Relaxed structures: In3Ga5P8

In In3Ga5P8, one Ga atom in 15 (site 2 of 5) was replaced by Si, Ge or Cd. All runs used one cell of 48 atoms, in which the atoms and the lattice relaxed.

In3Ga5P8 (Cm), relaxed in r2SCAN:
{"group": "Cm", "cell": {"a": 6.879, "b": 3.972, "c": 26.182, "beta": 95.02}, "sites": [["Ga", "2a", 0.123, 0.5, 0.869], ["Ga", "2a", 0.1256, 0, 0.3768], ["Ga", "2a", 0.2499, 0, 0.7498], ["Ga", "2a", 0.3743, 0, 0.123], ["Ga", "2a", 0.3769, 0.5, 0.6307], ["In", "2a", 0.0011, 0.5, 0.5032], ["In", "2a", 0.2498, 0.5, 0.2494], ["In", "2a", 0.4985, 0.5, 0.9955], ["P", "2a", 0.0928, 0.5, 0.7785], ["P", "2a", 0.0956, 0, 0.2867], ["P", "2a", 0.2172, 0.5, 0.1515], ["P", "2a", 0.2198, 0, 0.6592], ["P", "2a", 0.3443, 0, 0.0329], ["P", "2a", 0.3469, 0.5, 0.5406], ["P", "2a", 0.4659, 0.5, 0.8977], ["P", "2a", 0.4685, 0, 0.4054]]}

In3Ga5P8 (Cm), relaxed in PBEsol:
{"group": "Cm", "cell": {"a": 6.856, "b": 3.959, "c": 26.084, "beta": 95.01}, "sites": [["Ga", "2a", 0.1231, 0.5, 0.8692], ["Ga", "2a", 0.1257, 0, 0.3769], ["Ga", "2a", 0.25, 0, 0.7499], ["Ga", "2a", 0.3744, 0, 0.1231], ["Ga", "2a", 0.3769, 0.5, 0.6307], ["In", "2a", 0.001, 0.5, 0.5031], ["In", "2a", 0.2497, 0.5, 0.2493], ["In", "2a", 0.4985, 0.5, 0.9955], ["P", "2a", 0.0928, 0.5, 0.7785], ["P", "2a", 0.0955, 0, 0.2867], ["P", "2a", 0.2172, 0.5, 0.1516], ["P", "2a", 0.2197, 0, 0.6592], ["P", "2a", 0.3443, 0, 0.0328], ["P", "2a", 0.3468, 0.5, 0.5405], ["P", "2a", 0.4659, 0.5, 0.8978], ["P", "2a", 0.4685, 0, 0.4054]]}

In3Ga5P8 (Cm), relaxed in r2SCAN+D3(BJ):
{"group": "Cm", "cell": {"a": 6.847, "b": 3.953, "c": 26.072, "beta": 95.01}, "sites": [["Ga", "2a", 0.1231, 0, 0.3692], ["Ga", "2a", 0.1257, 0.5, 0.877], ["Ga", "2a", 0.2501, 0.5, 0.2501], ["Ga", "2a", 0.3744, 0.5, 0.6231], ["Ga", "2a", 0.377, 0, 0.131], ["In", "2a", 0.0016, 0, 0.0046], ["In", "2a", 0.2503, 0, 0.7507], ["In", "2a", 0.499, 0, 0.4968], ["P", "2a", 0.0315, 0.5, 0.5946], ["P", "2a", 0.0341, 0, 0.1024], ["P", "2a", 0.1531, 0, 0.4593], ["P", "2a", 0.1557, 0.5, 0.9671], ["P", "2a", 0.2802, 0.5, 0.3407], ["P", "2a", 0.2828, 0, 0.8485], ["P", "2a", 0.4044, 0.5, 0.7132], ["P", "2a", 0.4072, 0, 0.2216]]}

Si substituting for Ga (site 2 of 5) in In3Ga5P8 (Cm), 1 in 15, spin-polarized, relaxed in r2SCAN:
48
Lattice="0.0066 6.8927 0.0014 5.9792 3.4521 0.0027 -2.0021 -1.1559 -25.9472" pbc="T T T"
In -0.008 2.298 -25.808
In 3.97 2.292 -25.807
In 1.993 5.737 -25.806
P -0.008 2.308 -23.247
P 3.961 2.287 -23.247
P 2.001 5.732 -23.246
Ga 1.962 1.133 -22.527
Ga -0.005 4.616 -22.529
Ga 4.001 4.58 -22.528
P 1.923 1.11 -20.145
P 4.044 4.554 -20.146
P -0.007 4.665 -20.147
Si -0.001 0 -19.472
Ga 1.994 3.449 -19.449
Ga 3.99 6.895 -19.448
P -0.006 -0.004 -17.19
P 1.988 3.445 -17.108
P 3.984 6.892 -17.106
Ga -0.003 2.308 -16.405
Ga 3.969 2.291 -16.406
Ga 2.004 5.736 -16.404
P -0.001 2.282 -14.059
P 3.994 2.306 -14.059
P 1.982 5.751 -14.058
In 2 1.155 -13.083
In 0.002 4.584 -13.083
In 3.978 4.603 -13.082
P 1.992 1.15 -10.536
P 0.001 4.591 -10.536
P 3.983 4.598 -10.535
Ga -0.003 -0.001 -9.8
Ga 1.993 3.447 -9.792
Ga 3.988 6.895 -9.79
P -0.004 -0.002 -7.447
P 1.992 3.447 -7.44
P 3.988 6.894 -7.439
In 0.002 2.295 -6.473
In 3.985 2.301 -6.472
In 1.995 5.747 -6.472
P 0.001 2.295 -3.92
P 3.982 2.299 -3.918
P 1.994 5.746 -3.918
Ga 1.991 1.15 -3.175
Ga 0.002 4.594 -3.186
Ga 3.986 4.598 -3.185
P 1.99 1.149 -0.814
P 0.002 4.593 -0.831
P 3.985 4.598 -0.829

Si substituting for Ga (site 2 of 5) in In3Ga5P8 (Cm), 1 in 15, spin-polarized, relaxed in PBEsol:
48
Lattice="0.0065 6.8692 0.0012 5.9586 3.4402 0.0024 -1.9942 -1.1514 -25.8462" pbc="T T T"
In -0.007 2.291 -25.705
In 3.957 2.285 -25.705
In 1.987 5.718 -25.704
P -0.007 2.302 -23.157
P 3.948 2.279 -23.158
P 1.996 5.713 -23.156
Ga 1.956 1.129 -22.444
Ga -0.004 4.601 -22.446
Ga 3.989 4.565 -22.445
P 1.92 1.109 -20.068
P 4.028 4.54 -20.069
P -0.006 4.647 -20.07
Si 0 0 -19.397
Ga 1.987 3.437 -19.376
Ga 3.976 6.871 -19.375
P -0.006 -0.003 -17.119
P 1.982 3.434 -17.039
P 3.971 6.868 -17.037
Ga -0.002 2.299 -16.343
Ga 3.957 2.285 -16.345
Ga 1.996 5.718 -16.342
P -0.001 2.274 -14.002
P 3.982 2.299 -14.003
P 1.975 5.732 -14.001
In 1.995 1.152 -13.03
In 0.003 4.568 -13.03
In 3.964 4.587 -13.029
P 1.986 1.147 -10.494
P 0.001 4.575 -10.495
P 3.969 4.583 -10.494
Ga -0.002 -0.001 -9.766
Ga 1.986 3.436 -9.756
Ga 3.975 6.872 -9.755
P -0.004 -0.002 -7.417
P 1.986 3.436 -7.41
P 3.975 6.871 -7.409
In 0.002 2.287 -6.446
In 3.971 2.293 -6.444
In 1.988 5.728 -6.444
P 0.001 2.287 -3.905
P 3.969 2.291 -3.903
P 1.987 5.727 -3.903
Ga 1.985 1.146 -3.165
Ga 0.003 4.578 -3.177
Ga 3.973 4.582 -3.176
P 1.984 1.145 -0.809
P 0.002 4.578 -0.827
P 3.972 4.582 -0.826

Si substituting for Ga (site 2 of 5) in In3Ga5P8 (Cm), 1 in 15, spin-polarized, relaxed in r2SCAN+D3(BJ):
48
Lattice="0.0076 6.8598 0.0017 5.9522 3.4365 0.0034 -1.9954 -1.152 -25.8304" pbc="T T T"
In -0.01 2.286 -25.687
In 3.949 2.28 -25.686
In 1.982 5.708 -25.685
P -0.01 2.295 -23.139
P 3.941 2.275 -23.138
P 1.991 5.704 -23.137
Ga 1.951 1.127 -22.425
Ga -0.006 4.592 -22.427
Ga 3.981 4.558 -22.425
P 1.914 1.105 -20.053
P 4.022 4.534 -20.054
P -0.007 4.639 -20.056
Si -0.001 -0.001 -19.386
Ga 1.982 3.432 -19.363
Ga 3.971 6.86 -19.361
P -0.008 -0.004 -17.113
P 1.978 3.428 -17.031
P 3.965 6.859 -17.029
Ga -0.004 2.296 -16.335
Ga 3.95 2.281 -16.335
Ga 1.994 5.709 -16.333
P -0.002 2.27 -13.999
P 3.976 2.295 -13.999
P 1.972 5.723 -13.997
In 1.991 1.149 -13.023
In 0.002 4.561 -13.023
In 3.959 4.581 -13.022
P 1.983 1.145 -10.488
P 0.001 4.568 -10.489
P 3.964 4.577 -10.487
Ga -0.003 -0.002 -9.759
Ga 1.983 3.431 -9.749
Ga 3.97 6.862 -9.747
P -0.004 -0.003 -7.416
P 1.983 3.431 -7.408
P 3.97 6.862 -7.406
In 0.002 2.283 -6.441
In 3.966 2.29 -6.439
In 1.986 5.719 -6.439
P 0 2.283 -3.9
P 3.964 2.288 -3.898
P 1.985 5.718 -3.898
Ga 1.982 1.144 -3.161
Ga 0.003 4.572 -3.172
Ga 3.968 4.576 -3.171
P 1.981 1.144 -0.81
P 0.002 4.571 -0.826
P 3.967 4.576 -0.825

Ge substituting for Ga (site 2 of 5) in In3Ga5P8 (Cm), 1 in 15, relaxed in r2SCAN:
48
Lattice="0.0001 6.9116 -0.0003 5.9857 3.4559 -0.0006 -1.9932 -1.1508 -25.9961" pbc="T T T"
In 0.002 2.305 -25.88
In 3.993 2.306 -25.88
In 1.997 5.761 -25.88
P 0.002 2.305 -23.319
P 3.992 2.305 -23.32
P 1.997 5.761 -23.32
Ga 1.995 1.152 -22.606
Ga 0.002 4.611 -22.606
Ga 3.994 4.608 -22.606
P 2.031 1.173 -20.224
P 0.001 4.57 -20.224
P 3.958 4.628 -20.224
Ge 0.001 0.001 -19.531
Ga 1.997 3.457 -19.466
Ga 3.992 6.913 -19.466
P 0.001 0.001 -17.152
P 1.997 3.457 -17.121
P 3.992 6.912 -17.122
Ga 0.001 2.317 -16.409
Ga 3.981 2.298 -16.409
Ga 2.007 5.754 -16.409
P 0.001 2.296 -14.061
P 3.999 2.309 -14.061
P 1.989 5.764 -14.061
In 2.001 1.155 -13.092
In 0.001 4.603 -13.092
In 3.987 4.611 -13.092
P 1.998 1.153 -10.543
P 0.001 4.607 -10.543
P 3.99 4.609 -10.544
Ga 0.001 0.001 -9.807
Ga 1.996 3.456 -9.803
Ga 3.991 6.912 -9.804
P 0.001 0 -7.454
P 1.996 3.456 -7.451
P 3.991 6.912 -7.452
In 0.001 2.304 -6.488
In 3.992 2.305 -6.488
In 1.995 5.76 -6.488
P 0 2.304 -3.934
P 3.991 2.304 -3.934
P 1.995 5.759 -3.934
Ga 1.996 1.152 -3.201
Ga 0 4.608 -3.199
Ga 3.991 4.608 -3.2
P 1.996 1.152 -0.844
P 0 4.608 -0.842
P 3.991 4.608 -0.842

Ge substituting for Ga (site 2 of 5) in In3Ga5P8 (Cm), 1 in 15, relaxed in PBEsol:
48
Lattice="0.0002 6.8873 -0.0005 5.9648 3.4438 -0.001 -1.9849 -1.146 -25.9016" pbc="T T T"
In 0.004 2.297 -25.786
In 3.981 2.298 -25.787
In 1.992 5.742 -25.787
P 0.003 2.299 -23.238
P 3.978 2.297 -23.238
P 1.993 5.741 -23.238
Ga 1.988 1.148 -22.53
Ga 0.003 4.597 -22.53
Ga 3.983 4.591 -22.531
P 2.023 1.168 -20.153
P 0.003 4.557 -20.153
P 3.948 4.611 -20.154
Ge 0.003 0.001 -19.458
Ga 1.992 3.446 -19.397
Ga 3.98 6.889 -19.398
P 0.002 0.001 -17.081
P 1.991 3.445 -17.057
P 3.979 6.889 -17.057
Ga 0.002 2.309 -16.348
Ga 3.968 2.291 -16.348
Ga 2.001 5.735 -16.348
P 0.001 2.288 -14.005
P 3.985 2.301 -14.005
P 1.983 5.744 -14.006
In 1.994 1.151 -13.039
In 0.001 4.587 -13.039
In 3.973 4.595 -13.04
P 1.991 1.15 -10.503
P 0.001 4.59 -10.503
P 3.976 4.593 -10.504
Ga 0.001 0.001 -9.774
Ga 1.99 3.444 -9.77
Ga 3.978 6.888 -9.77
P 0.001 0.001 -7.426
P 1.989 3.444 -7.423
P 3.977 6.888 -7.423
In 0.001 2.295 -6.462
In 3.978 2.297 -6.463
In 1.989 5.74 -6.462
P -0.001 2.296 -3.921
P 3.978 2.296 -3.921
P 1.988 5.739 -3.921
Ga 1.989 1.148 -3.194
Ga 0 4.592 -3.192
Ga 3.977 4.592 -3.192
P 1.989 1.148 -0.842
P 0 4.592 -0.84
P 3.977 4.592 -0.84

Ge substituting for Ga (site 2 of 5) in In3Ga5P8 (Cm), 1 in 15, relaxed in r2SCAN+D3(BJ):
48
Lattice="0 6.878 -0.0003 5.9566 3.439 -0.0007 -1.9833 -1.145 -25.8802" pbc="T T T"
In 0.002 2.294 -25.759
In 3.974 2.294 -25.76
In 1.987 5.733 -25.76
P 0.002 2.294 -23.211
P 3.972 2.293 -23.212
P 1.988 5.732 -23.212
Ga 1.985 1.146 -22.501
Ga 0.002 4.589 -22.501
Ga 3.975 4.585 -22.501
P 2.02 1.166 -20.131
P 0.002 4.549 -20.131
P 3.94 4.605 -20.131
Ge 0.002 0.001 -19.448
Ga 1.987 3.44 -19.382
Ga 3.973 6.879 -19.382
P 0.001 0.001 -17.081
P 1.987 3.44 -17.047
P 3.973 6.879 -17.048
Ga 0.001 2.305 -16.34
Ga 3.962 2.288 -16.341
Ga 1.997 5.727 -16.341
P 0.001 2.284 -14.003
P 3.98 2.298 -14.003
P 1.979 5.737 -14.003
In 1.992 1.15 -13.033
In 0.001 4.58 -13.033
In 3.967 4.589 -13.033
P 1.988 1.148 -10.497
P 0.001 4.584 -10.497
P 3.97 4.587 -10.497
Ga 0.001 0.001 -9.766
Ga 1.987 3.44 -9.762
Ga 3.972 6.879 -9.762
P 0.001 0 -7.423
P 1.986 3.439 -7.42
P 3.972 6.878 -7.42
In 0.001 2.292 -6.456
In 3.973 2.294 -6.456
In 1.986 5.732 -6.456
P 0 2.293 -3.915
P 3.972 2.293 -3.915
P 1.986 5.731 -3.915
Ga 1.986 1.147 -3.187
Ga 0 4.585 -3.185
Ga 3.971 4.585 -3.186
P 1.986 1.146 -0.839
P 0 4.585 -0.838
P 3.971 4.585 -0.838

Cd substituting for Ga (site 2 of 5) in In3Ga5P8 (Cm), 1 in 15, relaxed in r2SCAN:
48
Lattice="-0.0009 6.8993 0.0021 5.9737 3.4489 0.0042 -2.005 -1.1576 -26.1455" pbc="T T T"
In -0.017 2.281 -26.038
In 3.972 2.294 -26.034
In 1.966 5.744 -26.035
P -0.015 2.271 -23.499
P 3.985 2.301 -23.494
P 1.958 5.751 -23.497
Ga 1.999 1.154 -22.733
Ga -0.016 4.56 -22.734
Ga 3.94 4.605 -22.732
P 2.093 1.209 -20.392
P -0.011 4.466 -20.394
P 3.861 4.657 -20.392
Cd -0.012 -0.007 -19.648
Ga 1.979 3.444 -19.635
Ga 3.971 6.891 -19.632
P 1.984 3.446 -17.236
P 3.976 6.895 -17.234
P -0.005 -0.003 -17.109
Ga -0.007 2.293 -16.475
Ga 3.977 2.296 -16.477
Ga 1.981 5.746 -16.473
P -0.004 2.314 -14.101
P 3.965 2.289 -14.102
P 2.001 5.738 -14.099
In 1.976 1.141 -13.135
In -0.006 4.609 -13.133
In 3.987 4.589 -13.131
P 1.986 1.146 -10.577
P -0.004 4.601 -10.575
P 3.982 4.595 -10.573
Ga -0.004 -0.002 -9.832
Ga 1.987 3.447 -9.839
Ga 3.978 6.897 -9.837
P -0.001 -0.001 -7.48
P 1.988 3.447 -7.485
P 3.978 6.898 -7.483
In -0.005 2.3 -6.514
In 3.979 2.297 -6.512
In 1.988 5.745 -6.512
P -0.005 2.3 -3.965
P 3.981 2.298 -3.962
P 1.988 5.745 -3.962
Ga 1.987 1.147 -3.228
Ga -0.004 4.598 -3.214
Ga 3.979 4.597 -3.212
P 1.989 1.148 -0.886
P -0.002 4.599 -0.865
P 3.981 4.598 -0.863

Cd substituting for Ga (site 2 of 5) in In3Ga5P8 (Cm), 1 in 15, relaxed in PBEsol:
48
Lattice="-0.0003 6.8719 0.0013 5.9507 3.4356 0.0027 -1.9924 -1.1503 -26.0487" pbc="T T T"
In -0.01 2.276 -25.936
In 3.964 2.289 -25.934
In 1.965 5.725 -25.935
P -0.009 2.265 -23.41
P 3.975 2.295 -23.407
P 1.957 5.731 -23.409
Ga -0.01 4.547 -22.65
Ga 1.997 1.153 -22.65
Ga 3.933 4.59 -22.649
P 2.077 1.199 -20.313
P -0.007 4.463 -20.315
P 3.861 4.635 -20.313
Cd -0.008 -0.005 -19.574
Ga 1.976 3.432 -19.566
Ga 3.96 6.867 -19.565
P 1.979 3.434 -17.175
P 3.963 6.869 -17.173
P -0.003 -0.002 -17.057
Ga -0.005 2.285 -16.419
Ga 3.964 2.289 -16.42
Ga 1.976 5.725 -16.417
P -0.003 2.305 -14.051
P 3.95 2.281 -14.051
P 1.994 5.716 -14.049
In 1.969 1.137 -13.084
In -0.004 4.592 -13.083
In 3.974 4.572 -13.082
P 1.978 1.142 -10.539
P -0.003 4.584 -10.538
P 3.968 4.578 -10.537
Ga -0.003 -0.002 -9.799
Ga 1.981 3.434 -9.808
Ga 3.964 6.87 -9.806
P -0.001 0 -7.451
P 1.982 3.433 -7.458
P 3.964 6.871 -7.456
In -0.004 2.292 -6.487
In 3.965 2.289 -6.486
In 1.982 5.722 -6.486
P -0.004 2.291 -3.95
P 3.967 2.29 -3.949
P 1.982 5.723 -3.949
Ga 1.981 1.144 -3.221
Ga -0.002 4.58 -3.204
Ga 3.965 4.58 -3.203
P 1.983 1.145 -0.883
P -0.001 4.581 -0.861
P 3.967 4.581 -0.859

Cd substituting for Ga (site 2 of 5) in In3Ga5P8 (Cm), 1 in 15, relaxed in r2SCAN+D3(BJ):
48
Lattice="-0.0006 6.8654 0.0005 5.9448 3.4322 0.001 -1.9848 -1.1459 -26.0374" pbc="T T T"
In -0.005 2.277 -25.926
In 3.966 2.29 -25.925
In 1.969 5.723 -25.925
P -0.004 2.266 -23.399
P 3.977 2.296 -23.398
P 1.96 5.729 -23.399
Ga 2.002 1.156 -22.639
Ga -0.004 4.546 -22.64
Ga 3.934 4.589 -22.639
P 2.09 1.207 -20.309
P -0.003 4.449 -20.309
P 3.851 4.639 -20.309
Cd -0.003 -0.002 -19.568
Ga 1.979 3.431 -19.554
Ga 3.96 6.863 -19.553
P 1.98 3.432 -17.168
P 3.962 6.864 -17.167
P 0 0 -17.041
Ga -0.001 2.286 -16.412
Ga 3.963 2.288 -16.413
Ga 1.978 5.721 -16.411
P -0.001 2.305 -14.048
P 3.949 2.28 -14.049
P 1.996 5.712 -14.048
In 1.969 1.137 -13.08
In -0.001 4.59 -13.079
In 3.973 4.569 -13.079
P 1.978 1.142 -10.535
P -0.001 4.58 -10.534
P 3.966 4.575 -10.534
Ga 0 0 -9.794
Ga 1.981 3.432 -9.804
Ga 3.962 6.865 -9.803
P 0.001 0 -7.452
P 1.981 3.431 -7.459
P 3.961 6.865 -7.458
In -0.003 2.29 -6.485
In 3.962 2.288 -6.485
In 1.982 5.718 -6.485
P -0.003 2.289 -3.948
P 3.964 2.288 -3.948
P 1.981 5.718 -3.948
Ga 1.98 1.143 -3.218
Ga -0.002 4.576 -3.203
Ga 3.962 4.576 -3.202
P 1.98 1.143 -0.885
P -0.001 4.577 -0.864
P 3.962 4.576 -0.863
